Relaxed structures: LaScPt2Zn

Biaxial strain was applied to LaScPt2Zn in the (001) plane. Positive strain is tensile. The atoms and the rest of the lattice relaxed, so that the only stress is the imposed one.

LaScPt2Zn (I-4m2), relaxed in rMS-RPBEl (VASP):
{"group": "I-4m2", "cell": {"a": 4.096, "c": 12.432}, "sites": [["La", "2a", 0, 0, 0], ["Pt", "4e", 0, 0, 0.3913], ["Sc", "2c", 0, 0.5, 0.25], ["Zn", "2d", 0, 0.5, 0.75]]}

LaScPt2Zn (I-4m2), relaxed in HSEsol (our DFT code):
{"group": "I-4m2", "cell": {"a": 4.048, "c": 12.417}, "sites": [["La", "2a", 0, 0, 0], ["Pt", "4e", 0, 0, 0.3899], ["Sc", "2c", 0, 0.5, 0.25], ["Zn", "2d", 0, 0.5, 0.75]]}

LaScPt2Zn (I-4m2), relaxed in AM05 (SIESTA):
{"group": "I-4m2", "cell": {"a": 4.07, "c": 12.224}, "sites": [["La", "2a", 0, 0, 0], ["Pt", "4e", 0, 0, 0.3901], ["Sc", "2c", 0, 0.5, 0.25], ["Zn", "2d", 0, 0.5, 0.75]]}

LaScPt2Zn (I-4m2), -3% biaxial strain in the (001) plane, relaxed in r2SCAN (our DFT code):
{"group": "I-4m2", "cell": {"a": 3.97, "c": 12.856}, "sites": [["La", "2a", 0, 0, 0], ["Pt", "4e", 0, 0, 0.3902], ["Sc", "2c", 0, 0.5, 0.25], ["Zn", "2d", 0, 0.5, 0.75]]}

LaScPt2Zn (I-4m2), -3% biaxial strain in the (001) plane, relaxed in PBEsol (our DFT code):
{"group": "I-4m2", "cell": {"a": 3.931, "c": 12.739}, "sites": [["La", "2a", 0, 0, 0], ["Pt", "4e", 0, 0, 0.3912], ["Sc", "2c", 0, 0.5, 0.25], ["Zn", "2d", 0, 0.5, 0.75]]}

LaScPt2Zn (I-4m2), -3% biaxial strain in the (001) plane, relaxed in rMS-RPBEl (VASP):
{"group": "I-4m2", "cell": {"a": 3.973, "c": 12.835}, "sites": [["La", "2a", 0, 0, 0], ["Pt", "4e", 0, 0, 0.3922], ["Sc", "2c", 0, 0.5, 0.25], ["Zn", "2d", 0, 0.5, 0.75]]}

LaScPt2Zn (I-4m2), -3% biaxial strain in the (001) plane, relaxed in r2SCAN+SOC (our DFT code):
{"group": "I-4m2", "cell": {"a": 3.971, "c": 12.798}, "sites": [["La", "2a", 0, 0, 0], ["Pt", "4e", 0, 0, 0.3906], ["Sc", "2c", 0, 0.5, 0.25], ["Zn", "2d", 0, 0.5, 0.75]]}

LaScPt2Zn (I-4m2), -3% biaxial strain in the (001) plane, relaxed in HSEsol (our DFT code):
{"group": "I-4m2", "cell": {"a": 3.927, "c": 12.777}, "sites": [["La", "2a", 0, 0, 0], ["Pt", "4e", 0, 0, 0.3909], ["Sc", "2c", 0, 0.5, 0.25], ["Zn", "2d", 0, 0.5, 0.75]]}

LaScPt2Zn (I-4m2), -3% biaxial strain in the (001) plane, relaxed in HSE06 (our DFT code):
{"group": "I-4m2", "cell": {"a": 3.968, "c": 12.89}, "sites": [["La", "2a", 0, 0, 0], ["Pt", "4e", 0, 0, 0.3908], ["Sc", "2c", 0, 0.5, 0.25], ["Zn", "2d", 0, 0.5, 0.75]]}

LaScPt2Zn (I-4m2), -1.5% biaxial strain in the (001) plane, relaxed in r2SCAN (our DFT code):
{"group": "I-4m2", "cell": {"a": 4.031, "c": 12.648}, "sites": [["La", "2a", 0, 0, 0], ["Pt", "4e", 0, 0, 0.3898], ["Sc", "2c", 0, 0.5, 0.25], ["Zn", "2d", 0, 0.5, 0.75]]}

LaScPt2Zn (I-4m2), -1.5% biaxial strain in the (001) plane, relaxed in PBEsol (our DFT code):
{"group": "I-4m2", "cell": {"a": 3.991, "c": 12.537}, "sites": [["La", "2a", 0, 0, 0], ["Pt", "4e", 0, 0, 0.3908], ["Sc", "2c", 0, 0.5, 0.25], ["Zn", "2d", 0, 0.5, 0.75]]}

LaScPt2Zn (I-4m2), -1.5% biaxial strain in the (001) plane, relaxed in rMS-RPBEl (VASP):
{"group": "I-4m2", "cell": {"a": 4.035, "c": 12.622}, "sites": [["La", "2a", 0, 0, 0], ["Pt", "4e", 0, 0, 0.3918], ["Sc", "2c", 0, 0.5, 0.25], ["Zn", "2d", 0, 0.5, 0.75]]}

LaScPt2Zn (I-4m2), -1.5% biaxial strain in the (001) plane, relaxed in r2SCAN+SOC (our DFT code):
{"group": "I-4m2", "cell": {"a": 4.033, "c": 12.598}, "sites": [["La", "2a", 0, 0, 0], ["Pt", "4e", 0, 0, 0.3902], ["Sc", "2c", 0, 0.5, 0.25], ["Zn", "2d", 0, 0.5, 0.75]]}

LaScPt2Zn (I-4m2), -1.5% biaxial strain in the (001) plane, relaxed in HSEsol (our DFT code):
{"group": "I-4m2", "cell": {"a": 3.988, "c": 12.602}, "sites": [["La", "2a", 0, 0, 0], ["Pt", "4e", 0, 0, 0.3905], ["Sc", "2c", 0, 0.5, 0.25], ["Zn", "2d", 0, 0.5, 0.75]]}

LaScPt2Zn (I-4m2), -1.5% biaxial strain in the (001) plane, relaxed in HSE06 (our DFT code):
{"group": "I-4m2", "cell": {"a": 4.029, "c": 12.715}, "sites": [["La", "2a", 0, 0, 0], ["Pt", "4e", 0, 0, 0.3903], ["Sc", "2c", 0, 0.5, 0.25], ["Zn", "2d", 0, 0.5, 0.75]]}

LaScPt2Zn (I-4m2), +1.5% biaxial strain in the (001) plane, relaxed in r2SCAN (our DFT code):
{"group": "I-4m2", "cell": {"a": 4.154, "c": 12.243}, "sites": [["La", "2a", 0, 0, 0], ["Pt", "4e", 0, 0, 0.3886], ["Sc", "2c", 0, 0.5, 0.25], ["Zn", "2d", 0, 0.5, 0.75]]}

LaScPt2Zn (I-4m2), +1.5% biaxial strain in the (001) plane, relaxed in PBEsol (our DFT code):
{"group": "I-4m2", "cell": {"a": 4.113, "c": 12.139}, "sites": [["La", "2a", 0, 0, 0], ["Pt", "4e", 0, 0, 0.3894], ["Sc", "2c", 0, 0.5, 0.25], ["Zn", "2d", 0, 0.5, 0.75]]}

LaScPt2Zn (I-4m2), +1.5% biaxial strain in the (001) plane, relaxed in rMS-RPBEl (VASP):
{"group": "I-4m2", "cell": {"a": 4.158, "c": 12.246}, "sites": [["La", "2a", 0, 0, 0], ["Pt", "4e", 0, 0, 0.3906], ["Sc", "2c", 0, 0.5, 0.25], ["Zn", "2d", 0, 0.5, 0.75]]}

LaScPt2Zn (I-4m2), +1.5% biaxial strain in the (001) plane, relaxed in r2SCAN+SOC (our DFT code):
{"group": "I-4m2", "cell": {"a": 4.155, "c": 12.197}, "sites": [["La", "2a", 0, 0, 0], ["Pt", "4e", 0, 0, 0.389], ["Sc", "2c", 0, 0.5, 0.25], ["Zn", "2d", 0, 0.5, 0.75]]}

LaScPt2Zn (I-4m2), +1.5% biaxial strain in the (001) plane, relaxed in HSEsol (our DFT code):
{"group": "I-4m2", "cell": {"a": 4.109, "c": 12.229}, "sites": [["La", "2a", 0, 0, 0], ["Pt", "4e", 0, 0, 0.3892], ["Sc", "2c", 0, 0.5, 0.25], ["Zn", "2d", 0, 0.5, 0.75]]}

LaScPt2Zn (I-4m2), +1.5% biaxial strain in the (001) plane, relaxed in HSE06 (our DFT code):
{"group": "I-4m2", "cell": {"a": 4.152, "c": 12.34}, "sites": [["La", "2a", 0, 0, 0], ["Pt", "4e", 0, 0, 0.3891], ["Sc", "2c", 0, 0.5, 0.25], ["Zn", "2d", 0, 0.5, 0.75]]}

LaScPt2Zn (I-4m2), +3% biaxial strain in the (001) plane, relaxed in r2SCAN (our DFT code):
{"group": "I-4m2", "cell": {"a": 4.215, "c": 12.041}, "sites": [["La", "2a", 0, 0, 0], ["Pt", "4e", 0, 0, 0.3878], ["Sc", "2c", 0, 0.5, 0.25], ["Zn", "2d", 0, 0.5, 0.75]]}

LaScPt2Zn (I-4m2), +3% biaxial strain in the (001) plane, relaxed in PBEsol (our DFT code):
{"group": "I-4m2", "cell": {"a": 4.174, "c": 11.941}, "sites": [["La", "2a", 0, 0, 0], ["Pt", "4e", 0, 0, 0.3885], ["Sc", "2c", 0, 0.5, 0.25], ["Zn", "2d", 0, 0.5, 0.75]]}

LaScPt2Zn (I-4m2), +3% biaxial strain in the (001) plane, relaxed in rMS-RPBEl (VASP):
{"group": "I-4m2", "cell": {"a": 4.219, "c": 12.064}, "sites": [["La", "2a", 0, 0, 0], ["Pt", "4e", 0, 0, 0.3897], ["Sc", "2c", 0, 0.5, 0.25], ["Zn", "2d", 0, 0.5, 0.75]]}

LaScPt2Zn (I-4m2), +3% biaxial strain in the (001) plane, relaxed in r2SCAN+SOC (our DFT code):
{"group": "I-4m2", "cell": {"a": 4.217, "c": 11.996}, "sites": [["La", "2a", 0, 0, 0], ["Pt", "4e", 0, 0, 0.3882], ["Sc", "2c", 0, 0.5, 0.25], ["Zn", "2d", 0, 0.5, 0.75]]}

LaScPt2Zn (I-4m2), +3% biaxial strain in the (001) plane, relaxed in HSEsol (our DFT code):
{"group": "I-4m2", "cell": {"a": 4.17, "c": 12.036}, "sites": [["La", "2a", 0, 0, 0], ["Pt", "4e", 0, 0, 0.3885], ["Sc", "2c", 0, 0.5, 0.25], ["Zn", "2d", 0, 0.5, 0.75]]}

LaScPt2Zn (I-4m2), +3% biaxial strain in the (001) plane, relaxed in HSE06 (our DFT code):
{"group": "I-4m2", "cell": {"a": 4.213, "c": 12.148}, "sites": [["La", "2a", 0, 0, 0], ["Pt", "4e", 0, 0, 0.3883], ["Sc", "2c", 0, 0.5, 0.25], ["Zn", "2d", 0, 0.5, 0.75]]}

LaScPt2Zn (I-4m2), +3% biaxial strain in the (001) plane, relaxed in AM05 (SIESTA):
{"group": "I-4m2", "cell": {"a": 4.193, "c": 11.829}, "sites": [["La", "2a", 0, 0, 0], ["Pt", "4e", 0, 0, 0.3881], ["Sc", "2c", 0, 0.5, 0.25], ["Zn", "2d", 0, 0.5, 0.75]]}

LaScPt2Zn (I-4m2), +3% biaxial strain in the (001) plane, other dimensions held, relaxed in r2SCAN (our DFT code):
{"group": "I-4m2", "cell": {"a": 4.215, "c": 12.445}, "sites": [["La", "2a", 0, 0, 0], ["Pt", "4e", 0, 0, 0.3883], ["Sc", "2c", 0, 0.5, 0.25], ["Zn", "2d", 0, 0.5, 0.75]]}

LaScPt2Zn (I-4m2), +3% biaxial strain in the (001) plane, other dimensions held, relaxed in PBEsol (our DFT code):
{"group": "I-4m2", "cell": {"a": 4.174, "c": 12.336}, "sites": [["La", "2a", 0, 0, 0], ["Pt", "4e", 0, 0, 0.3893], ["Sc", "2c", 0, 0.5, 0.25], ["Zn", "2d", 0, 0.5, 0.75]]}

LaScPt2Zn (I-4m2), +3% biaxial strain in the (001) plane, other dimensions held, relaxed in rMS-RPBEl (VASP):
{"group": "I-4m2", "cell": {"a": 4.219, "c": 12.431}, "sites": [["La", "2a", 0, 0, 0], ["Pt", "4e", 0, 0, 0.3904], ["Sc", "2c", 0, 0.5, 0.25], ["Zn", "2d", 0, 0.5, 0.75]]}

LaScPt2Zn (I-4m2), +3% biaxial strain in the (001) plane, other dimensions held, relaxed in r2SCAN+SOC (our DFT code):
{"group": "I-4m2", "cell": {"a": 4.217, "c": 12.397}, "sites": [["La", "2a", 0, 0, 0], ["Pt", "4e", 0, 0, 0.3888], ["Sc", "2c", 0, 0.5, 0.25], ["Zn", "2d", 0, 0.5, 0.75]]}

LaScPt2Zn (I-4m2), +3% biaxial strain in the (001) plane, other dimensions held, relaxed in HSEsol (our DFT code):
{"group": "I-4m2", "cell": {"a": 4.17, "c": 12.416}, "sites": [["La", "2a", 0, 0, 0], ["Pt", "4e", 0, 0, 0.3888], ["Sc", "2c", 0, 0.5, 0.25], ["Zn", "2d", 0, 0.5, 0.75]]}

LaScPt2Zn (I-4m2), +3% biaxial strain in the (001) plane, other dimensions held, relaxed in HSE06 (our DFT code):
{"group": "I-4m2", "cell": {"a": 4.213, "c": 12.528}, "sites": [["La", "2a", 0, 0, 0], ["Pt", "4e", 0, 0, 0.3886], ["Sc", "2c", 0, 0.5, 0.25], ["Zn", "2d", 0, 0.5, 0.75]]}
